Relaxed structures: MgCdTe2

In MgCdTe2, every Te atom was replaced by S or Se. Each began in the structure of MgCdTe2, and the atoms and the lattice relaxed within its symmetry.

MgCdTe2 (P3m1), relaxed in PBEsol (VASP):
{"group": "P3m1", "cell": {"a": 4.575, "c": 7.463}, "sites": [["Cd", "1c", "2/3", "1/3", 0.0016], ["Mg", "1a", 0, 0, 0.4974], ["Te", "1a", 0, 0, 0.8723], ["Te", "1c", "2/3", "1/3", 0.3787]]}

MgCdTe2 (P3m1), relaxed in LDA (GPAW):
{"group": "P3m1", "cell": {"a": 4.509, "c": 7.367}, "sites": [["Cd", "1c", "2/3", "1/3", 0.0016], ["Mg", "1a", 0, 0, 0.4978], ["Te", "1a", 0, 0, 0.8732], ["Te", "1c", "2/3", "1/3", 0.3774]]}

MgCdTe2 (P3m1), relaxed in PBEsol+D3(BJ) (SIESTA):
{"group": "P3m1", "cell": {"a": 4.515, "c": 7.351}, "sites": [["Cd", "1c", "2/3", "1/3", 0.0007], ["Mg", "1a", 0, 0, 0.4979], ["Te", "1a", 0, 0, 0.8729], ["Te", "1c", "2/3", "1/3", 0.3785]]}

MgCdS2 (P3m1), relaxed in PBEsol+D3(BJ) (SIESTA):
{"group": "P3m1", "cell": {"a": 4.041, "c": 6.517}, "sites": [["Cd", "1c", "2/3", "1/3", 0.0014], ["Mg", "1a", 0, 0, 0.495], ["S", "1a", 0, 0, 0.8688], ["S", "1c", "2/3", "1/3", 0.3849]]}

MgCdSe2 (P3m1), relaxed in PBEsol (VASP):
{"group": "P3m1", "cell": {"a": 4.265, "c": 6.905}, "sites": [["Cd", "1c", "2/3", "1/3", 0.002], ["Mg", "1a", 0, 0, 0.4953], ["Se", "1a", 0, 0, 0.8687], ["Se", "1c", "2/3", "1/3", 0.384]]}
